Orthorhombic ZrSn2SiO8 from first principles

This crystal was derived from HfSn2SiO8 (Cmm2; itself made from SnO2 by substitution) by replacing Hf by Zr.

How was it computed?
PBEsol: plane-wave DFT (VASP), gave the structure
HSE06@PBE: hybrid DFT (GPAW), at the PBEsol geometry
MACE-MPA-0: machine-learned potential, relaxed for itself

Computing times, on virtual CPUs of a shared server
Method | k-points | One run
PBEsol (VASP) | 5×5×4 | not given
r2SCAN (VASP) | 5×5×4 | not given
HSE06@PBE (GPAW) | 3×3×2 | 2.9 min on 2 CPUs
MACE-MPA-0 | n/a | under 1 s on 1 CPU
One run is the wall time to compute the 12-atom cell from scratch, at fixed geometry with those k-points, plus any analysis of its bands, orbitals and charges, which differs between methods.

Where are the atoms?
The crystal is orthorhombic (Cmm2). Its primitive cell in POSCAR format:
ZrSn2SiO8
1.0
-3.2979 0 -3.2868
3.2979 0 -3.2868
0 -6.1892 0
O Si Sn Zr
8 1 2 1
Direct
0.8072 0.8072 0.2464
0.1928 0.1928 0.2464
0.3155 0.6845 0.9732
0.6845 0.3155 0.9732
0.7774 0.7774 0.7468
0.2226 0.2226 0.7468
0.3169 0.6831 0.5319
0.6831 0.3169 0.5319
0.5 0.5 0.7515
0.5 0.5 0.2509
0 0 0.9876
0 0 0.5135

What does the calculation predict?
Property | Method and value
Band gap (eV) | PBEsol gives 1.98, HSE06@PBE gives 3.82
Formation energy (eV/atom) | PBEsol gives −2.375, MACE-MPA-0 gives −2.380
Volume per atom (Å³) | PBEsol gives 11.18, MACE-MPA-0 gives 11.50
Bulk modulus (GPa) | MACE-MPA-0 gives 195
Harmonic-mean electron mass (m_e) | PBEsol gives 0.336
Harmonic-mean hole mass (m_e) | PBEsol gives 1.67

In PBEsol the gap is direct; the valence edge is mainly O p; the conduction edge is mainly Sn s and O s.

What is known of its stability?
At 0 K, MACE-MPA-0 finds no imaginary vibration in a supercell of 48 atoms.